Relaxed structures: TaNbSe8

The amount of S in TaNbSe8 was varied, by putting it in place of one Se atom in cells of 20 and 10 atoms. In each cell the atoms and the lattice relaxed.

S substituting for Se in TaNbSe8 (P422), 6.25% S, relaxed in r2SCAN (VASP) (doubtful: the cells may differ in a second way, such as a distortion that only some of them made, so their differences needn't come from the stated change):
20
Lattice="-5.9547 5.9042 -0.0009 -5.9893 -5.9389 -0.0002 5.9726 0.0171 6.4487" pbc="T T T"
Nb 0.003 0.028 1.449
Nb -5.959 -0.019 1.787
Se 0.814 -1.976 3.136
Se -1.989 -0.792 3.149
Se 2.004 0.823 3.139
Se -7.968 -0.834 3.244
Se -6.792 1.99 3.235
Se -0.795 1.996 3.157
Se -5.134 -2 3.257
Se -3.959 0.833 3.255
Ta 0.013 -0.003 4.639
Ta -5.968 0.013 4.891
S 0.736 -3.994 6.4
Se -0.681 -1.965 6.417
Se -3.952 -0.881 6.402
Se 1.954 -0.724 6.417
Se -1.937 0.663 6.418
Se 3.923 0.872 6.404
Se 0.713 1.936 6.417
Se -0.849 3.928 6.402

S substituting for Se in TaNbSe8 (P422), 6.25% S, relaxed in PBEsol (VASP) (doubtful: the cells may differ in a second way, such as a distortion that only some of them made, so their differences needn't come from the stated change):
20
Lattice="-5.8758 5.8263 -0.0012 -5.9093 -5.8599 0.0001 5.8932 0.0161 6.3512" pbc="T T T"
Nb 0.002 0.028 1.457
Nb -5.88 -0.021 1.689
Se 0.822 -1.956 3.094
Se -1.968 -0.801 3.112
Se 1.981 0.83 3.102
Se -0.804 1.976 3.122
Se -5.044 -1.979 3.196
Se -7.867 -0.845 3.178
Se -3.905 0.843 3.188
Se -6.725 1.968 3.167
Ta 0.013 -0.006 4.636
Ta -5.89 0.013 4.79
S 0.743 -3.949 6.307
Se -0.718 -1.971 6.323
Se -3.901 -0.878 6.308
Se 1.952 -0.772 6.323
Se -1.934 0.717 6.324
Se 3.871 0.874 6.31
Se 0.76 1.937 6.323
Se -0.855 3.881 6.308

S substituting for Se in TaNbSe8 (P422), 12.5% S, relaxed in r2SCAN (VASP):
10
Lattice="5.9557 0.0356 0.0009 0.0354 5.8652 -0.0015 0.001 -0.0015 6.4138" pbc="T T T"
Nb 0.012 0.021 1.545
Se 2.009 0.832 3.18
Se 5.179 2.033 3.18
Se 0.848 3.917 3.178
Se 4.011 5.123 3.179
Ta 0.012 0.023 4.805
Se 3.92 0.807 6.379
S 0.715 1.891 6.372
Se 5.215 3.905 6.375
Se 2.051 5.039 6.374

S substituting for Se in TaNbSe8 (P422), 12.5% S, relaxed in PBEsol (VASP):
10
Lattice="5.8794 0.0352 0.001 0.035 5.7921 -0.0016 0.001 -0.0016 6.3334" pbc="T T T"
Nb 0.012 0.021 1.529
Se 1.983 0.851 3.137
Se 5.082 2.012 3.138
Se 0.867 3.863 3.135
Se 3.957 5.031 3.137
Ta 0.012 0.023 4.741
Se 3.87 0.823 6.302
S 0.73 1.869 6.296
Se 5.125 3.85 6.298
Se 2.027 4.954 6.296
